Relaxed structures: CrWN2

The amount of Nb in strained CrWN2 was varied, by putting it in place of one W atom in cells of 32 and 16 atoms. In each cell the atoms and the lattice normal to the strained plane relaxed.

CrWN2 (Pmm2), under -1.6% of biaxial strain in the (001) plane ({10-10} on the underlying hexagonal axes), relaxed in PBEsol (VASP):
{"group": "Pmm2", "cell": {"a": 2.694, "b": 2.727, "c": 4.821}, "sites": [["Cr", "1d", 0.5, 0.5, 0.5081], ["N", "1a", 0, 0, 0.6565], ["N", "1b", 0, 0.5, 0.1758], ["W", "1c", 0.5, 0, 0.9929]]}

CrWN2 (Pmm2), under -1.6% of biaxial strain in the (001) plane ({10-10} on the underlying hexagonal axes), relaxed in r2SCAN+rVV10 (VASP):
{"group": "Pmm2", "cell": {"a": 2.694, "b": 2.727, "c": 4.849}, "sites": [["Cr", "1d", 0.5, 0.5, 0.509], ["N", "1a", 0, 0, 0.6571], ["N", "1b", 0, 0.5, 0.1748], ["W", "1c", 0.5, 0, 0.9924]]}

Nb substituting for W in CrWN2 (Pmm2), under -1.6% of biaxial strain in the (001) plane ({10-10} on the underlying hexagonal axes), 12.5% Nb, relaxed in PBEsol (VASP):
{"group": "Fmm2", "cell": {"a": 10.776, "b": 10.907, "c": 9.661}, "sites": [["Cr", "8c", 0, 0.1259, 0.6279], ["Cr", "8c", 0, 0.1265, 0.1298], ["Cr", "16e", 0.25, 0.1249, 0.6288], ["N", "8d", 0.1245, 0, 0.2029], ["N", "8d", 0.1263, 0, 0.7016], ["N", "16e", 0.1248, 0.2498, 0.7037], ["N", "16e", 0.1251, 0.1247, 0.4629], ["N", "16e", 0.1264, 0.1263, 0.9634], ["Nb", "4a", 0, 0, 0.8725], ["W", "4a", 0, 0, 0.3713], ["W", "8b", 0.25, 0.25, 0.3721], ["W", "8c", 0, 0.2498, 0.3719], ["W", "8d", 0.2498, 0, 0.8711]]}

Nb substituting for W in CrWN2 (Pmm2), under -1.6% of biaxial strain in the (001) plane ({10-10} on the underlying hexagonal axes), 25% Nb, relaxed in PBEsol (VASP):
{"group": "Fmm2", "cell": {"a": 5.453, "b": 10.776, "c": 9.679}, "sites": [["Cr", "8b", 0.25, 0.25, 0.3715], ["Cr", "8d", 0.249, 0, 0.3712], ["N", "8c", 0, 0.1238, 0.7968], ["N", "8c", 0, 0.1266, 0.2978], ["N", "16e", 0.248, 0.1266, 0.5368], ["Nb", "4a", 0, 0, 0.1273], ["W", "4a", 0, 0, 0.628], ["W", "8c", 0, 0.2497, 0.1282]]}

Nb substituting for W in CrWN2 (Pmm2), under -1.6% of biaxial strain in the (001) plane ({10-10} on the underlying hexagonal axes), 25% Nb, relaxed in r2SCAN+rVV10 (VASP):
{"group": "Fmm2", "cell": {"a": 5.453, "b": 10.776, "c": 9.764}, "sites": [["Cr", "8b", 0.25, 0.25, 0.3711], ["Cr", "8d", 0.2499, 0, 0.3708], ["N", "8c", 0, 0.1236, 0.7965], ["N", "8c", 0, 0.1276, 0.2984], ["N", "16e", 0.2468, 0.1273, 0.5368], ["Nb", "4a", 0, 0, 0.1277], ["W", "4a", 0, 0, 0.6281], ["W", "8c", 0, 0.2499, 0.1285]]}
